Relaxed structures: Hf4CN2

In Hf4CN2, one N atom in 10 (site 1 of 2) was replaced by B or Cl. All runs used one cell of 35 atoms, in which the atoms and the lattice relaxed.

Hf4CN2 (I-4m2), relaxed in r2SCAN (VASP):
{"group": "I-4m2", "cell": {"a": 4.537, "c": 9.157}, "sites": [["C", "2c", 0, 0.5, 0.25], ["Hf", "4e", 0, 0, 0.2612], ["Hf", "4f", 0, 0.5, 0.0003], ["N", "2b", 0, 0, 0.5], ["N", "2d", 0, 0.5, 0.75]]}

B substituting for N (site 1 of 2) in Hf4CN2 (I-4m2), 1 in 10, relaxed in r2SCAN (VASP):
{"group": "I-4", "cell": {"a": 10.194, "c": 9.176}, "sites": [["B", "2b", 0, 0, 0.5], ["C", "2a", 0, 0, 0], ["C", "8g", 0.1009, 0.3028, 0.5002], ["Hf", "4e", 0, 0, 0.2473], ["Hf", "4f", 0, 0.5, 0.5125], ["Hf", "8g", 0.0993, 0.2983, 0.2513], ["Hf", "8g", 0.1005, 0.2997, 0.7496], ["Hf", "8g", 0.1007, 0.7999, 0.0115], ["Hf", "8g", 0.1012, 0.7974, 0.4881], ["N", "2d", 0, 0.5, 0.75], ["N", "8g", 0.0981, 0.2997, 0.0003], ["N", "8g", 0.1013, 0.7979, 0.2485]]}

B substituting for N (site 1 of 2) in Hf4CN2 (I-4m2), 1 in 10, relaxed in PBEsol (VASP):
{"group": "I-4", "cell": {"a": 10.137, "c": 9.13}, "sites": [["B", "2b", 0, 0, 0.5], ["C", "2a", 0, 0, 0], ["C", "8g", 0.1006, 0.3023, 0.5001], ["Hf", "4e", 0, 0, 0.2469], ["Hf", "4f", 0, 0.5, 0.5128], ["Hf", "8g", 0.0992, 0.2984, 0.2509], ["Hf", "8g", 0.1, 0.2994, 0.75], ["Hf", "8g", 0.1008, 0.7998, 0.0118], ["Hf", "8g", 0.1016, 0.7967, 0.4876], ["N", "2d", 0, 0.5, 0.75], ["N", "8g", 0.0982, 0.2996, 0.0004], ["N", "8g", 0.1011, 0.7983, 0.2487]]}

Cl substituting for N (site 1 of 2) in Hf4CN2 (I-4m2), 1 in 10, relaxed in r2SCAN (VASP):
{"group": "I-4", "cell": {"a": 10.227, "c": 9.254}, "sites": [["C", "2a", 0, 0, 0], ["C", "8g", 0.0988, 0.2978, 0.5005], ["Cl", "2b", 0, 0, 0.5], ["Hf", "4e", 0, 0, 0.2343], ["Hf", "4f", 0, 0.5, 0.5114], ["Hf", "8g", 0.0942, 0.2978, 0.7474], ["Hf", "8g", 0.0985, 0.7986, 0.012], ["Hf", "8g", 0.0992, 0.2981, 0.2535], ["Hf", "8g", 0.1096, 0.7815, 0.4854], ["N", "2d", 0, 0.5, 0.75], ["N", "8g", 0.0954, 0.2981, 0.0015], ["N", "8g", 0.1003, 0.8002, 0.2488]]}

Cl substituting for N (site 1 of 2) in Hf4CN2 (I-4m2), 1 in 10, relaxed in PBEsol (VASP):
{"group": "I-4", "cell": {"a": 10.17, "c": 9.202}, "sites": [["C", "2a", 0, 0, 0], ["C", "8g", 0.0989, 0.2981, 0.5006], ["Cl", "2b", 0, 0, 0.5], ["Hf", "4e", 0, 0, 0.2354], ["Hf", "4f", 0, 0.5, 0.5125], ["Hf", "8g", 0.095, 0.298, 0.7481], ["Hf", "8g", 0.0989, 0.7988, 0.0124], ["Hf", "8g", 0.099, 0.298, 0.2529], ["Hf", "8g", 0.109, 0.7825, 0.4845], ["N", "2d", 0, 0.5, 0.75], ["N", "8g", 0.0955, 0.2982, 0.0012], ["N", "8g", 0.1008, 0.7996, 0.2484]]}
